Relaxed structures: Cd4Al6O12S

A uniaxial stress strained Cd4Al6O12S along [111]. Positive strain is tensile. Indices refer to the conventional cell of the ordered crystal (I-43m). The atoms and the rest of the lattice relaxed, so that the only stress is the imposed one.

Cd4Al6O12S (I-43m), -1% uniaxial strain along [111], relaxed in PBE (VASP):
{"group": "R3m", "cell": {"a": 12.688, "c": 7.668}, "sites": [["Al", "18c", 0, 0.2495, 0.4995], ["Cd", "3a", 0, 0, 0.3322], ["Cd", "9b", 0.1103, 0.2205, 0.8899], ["O", "9b", 0.0909, 0.1819, 0.4623], ["O", "9b", 0.1851, 0.3701, 0.087], ["O", "18c", 0.0016, 0.2771, 0.7258], ["S", "3a", 0, 0, 0.9985]]}

Cd4Al6O12S (I-43m), -2% uniaxial strain along [111], relaxed in PBE (VASP):
{"group": "R3m", "cell": {"a": 12.73, "c": 7.59}, "sites": [["Al", "18c", 0, 0.249, 0.499], ["Cd", "3a", 0, 0, 0.3328], ["Cd", "9b", 0.11, 0.2201, 0.8903], ["O", "9b", 0.0909, 0.1817, 0.4622], ["O", "9b", 0.1857, 0.3714, 0.0854], ["O", "18c", 0.0007, 0.2763, 0.7271], ["S", "3a", 0, 0, 0.9969]]}

Cd4Al6O12S (I-43m), -3% uniaxial strain along [111], relaxed in PBE (VASP):
{"group": "R3m", "cell": {"a": 12.771, "c": 7.513}, "sites": [["Al", "18c", 0, 0.2485, 0.4985], ["Cd", "3a", 0, 0, 0.3336], ["Cd", "9b", 0.1098, 0.2196, 0.8907], ["O", "9b", 0.0908, 0.1816, 0.4622], ["O", "9b", 0.1863, 0.3726, 0.0837], ["O", "18c", 0.058, 0.3911, 0.3952], ["S", "3a", 0, 0, 0.9952]]}

Cd4Al6O12S (I-43m), -3% uniaxial strain along [111], other dimensions held, relaxed in PBE (VASP):
{"group": "R3m", "cell": {"a": 12.647, "c": 7.513}, "sites": [["Al", "18c", 0, 0.2488, 0.4988], ["Cd", "3a", 0, 0, 0.3307], ["Cd", "9b", 0.1092, 0.2183, 0.8913], ["O", "9b", 0.0905, 0.181, 0.4611], ["O", "9b", 0.1855, 0.3709, 0.084], ["O", "18c", 0.0006, 0.2753, 0.7285], ["S", "3a", 0, 0, 0.9962]]}
